Magnetic moments of TlCuMnO2 (Pnma)

The starting structure is that of LiCu2O2 (Pnma), with the Cu on one of its sites replaced by Mn, and Li replaced by Tl.

Method
VASP relaxed the atoms and the lattice in PBE+U, with PBE PAW potentials (O, Mn_pv, Cu, Tl_d), a 520 eV cutoff, Gaussian smearing of 0.05 eV, U = 3.9 eV on Mn d and 3×7×2 k-points along the computed cell's own vectors. r2SCAN was run once at that geometry, with no U, from the same starting spins. The spins are collinear and spin–orbit coupling is left out, so no moment has an orbital part. An atom's moment is the part within a sphere round it, so the atoms' moments needn't add up to the cell's. In a test, such moments on V to Ni lay typically 0.2 to 0.4 μB from measured ordered moments. In a test, a search of spin orders like the one below ended with antiparallel spins for three in four known antiferromagnets, and with parallel ones for seven in eight ferromagnets.

Computing times, on virtual CPUs of a shared server
Method | k-points | Work | Runs | Total CPU time
PBE+U (VASP) | 3×7×2 | 1 cell of 20 atoms, relaxed | 8 | 4.4 h
r2SCAN (VASP) | 3×7×2 | 1 cell of 20 atoms, fixed geometry | 1 | 3 h
A total includes any relaxation, mostly from another method's geometry, and further runs for band edges, spin states, other properties or references, whose cells and meshes can differ.

A machine-learned potential finds that the relaxed structure, once disturbed, distorts and gains about 232 meV per atom or more. The atoms moved far, or the cell changed much in shape, as it relaxed. So its bonds may not be those of the starting structure. In a metal, r2SCAN tends to overstate moments. The PBE+U formation energy is against the pure elements, each relaxed by the same method but with no U on Mn. It includes the fitted corrections of Wang et al. (2021) that the Materials Project uses: −0.687 eV for each O and −1.668 eV for each Mn. In a test on known compounds, such values lay typically 0.05 eV per atom from measured enthalpies, and over 0.18 in one case of ten. It doesn't show whether the crystal is stable against other compounds.

Structure
The crystal is orthorhombic (Pnma). Its 20-atom cell in fractional coordinates:
a, b, c = 8.178, 3.173, 12.979 Å; α, β, γ = 90°, 90°, 90°
O 0.4062 0.75 0.6476
O 0.0938 0.25 0.1475
O 0.9062 0.75 0.8524
O 0.7892 0.25 0.0863
O 0.2108 0.75 0.9137
O 0.2892 0.25 0.4137
O 0.5938 0.25 0.3524
O 0.7108 0.75 0.5863
Mn 0.6646 0.25 0.2112
Mn 0.3354 0.75 0.7888
Mn 0.1646 0.25 0.2888
Mn 0.8354 0.75 0.7112
Cu 0.5633 0.25 0.6197
Cu 0.0633 0.25 0.8803
Cu 0.9367 0.75 0.1197
Cu 0.4367 0.75 0.3803
Tl 0.8369 0.75 0.4186
Tl 0.1631 0.25 0.5814
Tl 0.3369 0.75 0.0814
Tl 0.6631 0.25 0.9186

Spin moments in μB, in the same order of atoms:
PBE+U: −0.01 0.01 −0.01 0.00 0.00 0.00 0.01 0.00 4.31 −4.31 4.31 −4.31 −0.10 −0.10 0.10 0.10 0.00 0.00 0.00 0.00
r2SCAN: 0.03 −0.02 0.03 0.01 0.00 0.01 −0.02 0.00 −4.12 4.12 −4.12 4.12 0.02 0.02 0.00 0.00 −0.02 0.02 −0.02 0.02

Results
Net spin moment of the 20-atom cell: PBE+U gives 0.00 μB, r2SCAN gives 0.04 μB
Formation energy: PBE+U gives −0.866 eV/atom
Volume: PBE+U gives 16.84 Å³ per atom

In PBE+U the state given has antiparallel spins that cancel, and no gap or one of under 0.1 eV. Its spins started with sizes of 5 μB on Mn. The crystal was first relaxed from a start with parallel spins, and two other patterns of signs were then tried at that geometry. The lower lay 13 meV per atom of Mn below the first state, so it was relaxed in its turn and is the one given. The first had parallel spins, with a net moment of 18.86 μB for this cell. An order that wasn't tried may lie lower. The relaxation kept the symmetry of the atoms and their starting spins. Any distortions of under 0.02 Å were then averaged out.